Relaxed structures: SrAuSbSe3

One point defect at a time was put into SrAuSbSe3: Sb vacancy; Au vacancy. The perfect cell has 24 atoms. Its lattice was held, and the atoms relaxed.

SrAuSbSe3 (P21/m), relaxed in r2SCAN (our DFT code):
{"group": "P2_1/m", "cell": {"a": 8.313, "b": 4.044, "c": 9.892, "beta": 109.93}, "sites": [["Au", "2e", 0.3911, 0.25, 0.4982], ["Sb", "2e", 0.4027, 0.25, 0.1444], ["Se", "2e", 0.1619, 0.75, 0.0955], ["Se", "2e", 0.1981, 0.75, 0.5005], ["Se", "2e", 0.3336, 0.25, 0.8653], ["Sr", "2e", 0.0229, 0.75, 0.7471]]}

SrAuSbSe3 (P21/m), relaxed in SOGGA (VASP):
{"group": "P2_1/m", "cell": {"a": 8.129, "b": 3.989, "c": 9.533, "beta": 109.22}, "sites": [["Au", "2e", 0.3896, 0.25, 0.4974], ["Sb", "2e", 0.4114, 0.25, 0.1588], ["Se", "2e", 0.1598, 0.75, 0.0949], ["Se", "2e", 0.1975, 0.75, 0.5019], ["Se", "2e", 0.3362, 0.25, 0.8655], ["Sr", "2e", 0.0231, 0.75, 0.7501]]}

A neutral Sb vacancy in SrAuSbSe3 (P21/m), 24-atom cell, relaxed in r2SCAN (our DFT code):
23
Lattice="0 -8.0874 0 8.2073 0 -1.3205 4.8058 4.0437 8.6463" pbc="T T T"
Se 7.43 -7.183 -0.385
Se 7.43 -2.926 -0.385
Sb 5.803 -1.011 0.394
Se 3.449 -7.024 0.871
Se 3.449 -3.085 0.871
Sr 1.296 -5.055 2.023
Sr 1.48 -1.011 1.985
Se 8.796 -3.049 3.27
Se 8.796 1.028 3.27
Au 7.316 -1.011 3.439
Au 7.294 -5.055 3.483
Au 5.539 -3.033 3.777
Au 5.539 1.012 3.777
Se 4.046 -5.055 4.03
Se 4.044 -1.011 4.037
Sr 11.561 -3.016 5.216
Sr 11.561 0.994 5.216
Se 9.603 3.033 6.603
Se 9.603 -1.011 6.679
Sb 7.581 -2.931 7.072
Sb 7.581 0.909 7.072
Se 5.663 -1.011 7.534
Se 5.693 3.033 7.509

A neutral Sb vacancy in SrAuSbSe3 (P21/m), 24-atom cell, relaxed in PBEsol (our DFT code):
23
Lattice="0 -8.0111 0 8.0522 0 -1.3646 4.6343 4.0056 8.433" pbc="T T T"
Se 7.301 -7.144 -0.513
Se 7.301 -2.87 -0.513
Sb 5.606 -1.001 0.442
Se 3.419 -6.967 0.84
Se 3.419 -3.047 0.84
Sr 1.273 -5.007 1.986
Sr 1.453 -1.001 1.989
Se 8.656 -3.016 3.094
Se 8.656 1.013 3.094
Au 7.154 -1.001 3.28
Au 7.159 -5.007 3.366
Au 5.412 -3.013 3.676
Au 5.412 1.01 3.676
Se 3.896 -5.007 3.928
Se 3.916 -1.001 3.925
Sr 11.247 -2.983 4.958
Sr 11.247 0.98 4.958
Se 9.315 3.004 6.384
Se 9.364 -1.001 6.528
Sb 7.337 -2.912 6.809
Sb 7.337 0.909 6.809
Se 5.442 -1.001 7.371
Se 5.43 3.004 7.4

A neutral Sb vacancy in SrAuSbSe3 (P21/m), 24-atom cell, relaxed in SOGGA (VASP):
23
Lattice="0 -7.9779 0 8.0144 0 -1.3616 4.6018 3.989 8.3492" pbc="T T T"
Se 7.249 -7.112 -0.512
Se 7.249 -2.86 -0.512
Sb 5.549 -0.997 0.471
Se 3.405 -6.94 0.819
Se 3.405 -3.033 0.819
Sr 1.258 -4.986 1.973
Sr 1.432 -0.997 1.977
Se 8.619 -3.003 3.064
Se 8.619 1.009 3.064
Au 7.132 -4.986 3.349
Au 7.126 -0.997 3.254
Au 5.394 -3.001 3.645
Au 5.394 1.006 3.645
Se 3.883 -4.986 3.872
Se 3.903 -0.997 3.868
Sr 11.193 -2.971 4.889
Sr 11.193 0.977 4.889
Se 9.257 2.992 6.316
Se 9.307 -0.997 6.462
Sb 7.286 -2.906 6.699
Sb 7.286 0.912 6.699
Se 5.405 -0.997 7.294
Se 5.394 2.992 7.327

A neutral Au vacancy in SrAuSbSe3 (P21/m), 24-atom cell, relaxed in r2SCAN (our DFT code):
23
Lattice="0 -8.0874 0 8.2073 0 -1.3205 4.8058 4.0437 8.6463" pbc="T T T"
Se 7.326 -7.084 -0.319
Se 7.326 -3.026 -0.319
Sb 5.567 -5.055 0.416
Sb 5.603 -1.011 0.434
Se 3.354 -7.063 0.762
Se 3.354 -3.046 0.762
Sr 1.35 -5.055 2.188
Sr 1.418 -1.011 2.181
Se 8.516 -3.346 3.391
Se 8.516 1.324 3.391
Au 7.768 -1.011 3.497
Au 5.906 -2.956 3.829
Au 5.906 0.935 3.829
Se 4.37 -5.055 3.98
Se 4.174 -1.011 4.01
Sr 11.565 -3.046 5.074
Sr 11.565 1.024 5.074
Se 9.6 -1.011 6.563
Se 9.598 3.033 6.6
Sb 7.368 -3.041 6.91
Sb 7.368 1.019 6.91
Se 5.614 -1.011 7.617
Se 5.624 3.033 7.642

A neutral Au vacancy in SrAuSbSe3 (P21/m), 24-atom cell, relaxed in PBEsol (our DFT code):
23
Lattice="0 -8.0111 0 8.0522 0 -1.3646 4.6343 4.0056 8.433" pbc="T T T"
Se 7.192 -7.014 -0.399
Se 7.192 -2.999 -0.399
Sb 5.436 -5.007 0.424
Sb 5.471 -1.001 0.452
Se 3.282 -7.003 0.724
Se 3.282 -3.011 0.724
Sr 1.317 -5.007 2.113
Sr 1.365 -1.001 2.114
Se 8.354 -3.351 3.26
Se 8.354 1.348 3.26
Au 7.665 -1.001 3.395
Au 5.801 -2.934 3.746
Au 5.801 0.932 3.746
Se 4.289 -5.007 3.823
Se 4.104 -1.001 3.869
Sr 11.258 -3.014 4.866
Sr 11.258 1.011 4.866
Se 9.296 -1.001 6.332
Se 9.304 3.004 6.379
Sb 7.12 -3.014 6.633
Sb 7.12 1.011 6.633
Se 5.379 -1.001 7.443
Se 5.379 3.004 7.458

A neutral Au vacancy in SrAuSbSe3 (P21/m), 24-atom cell, relaxed in SOGGA (VASP):
23
Lattice="0 -7.9779 0 8.0144 0 -1.3616 4.6018 3.989 8.3492" pbc="T T T"
Se 7.155 -6.985 -0.407
Se 7.155 -2.987 -0.407
Sb 5.408 -4.986 0.451
Sb 5.443 -0.997 0.48
Se 3.274 -6.977 0.715
Se 3.274 -2.996 0.715
Sr 1.31 -4.986 2.09
Sr 1.346 -0.997 2.103
Se 8.304 -3.346 3.227
Se 8.304 1.352 3.227
Au 7.626 -0.997 3.379
Au 5.764 -2.924 3.7
Au 5.764 0.93 3.7
Se 4.259 -4.986 3.764
Se 4.081 -0.997 3.811
Sr 11.199 -3.001 4.797
Sr 11.199 1.007 4.797
Se 9.24 -0.997 6.267
Se 9.249 2.992 6.317
Sb 7.086 -3.002 6.535
Sb 7.086 1.008 6.535
Se 5.346 -0.997 7.363
Se 5.345 2.992 7.38
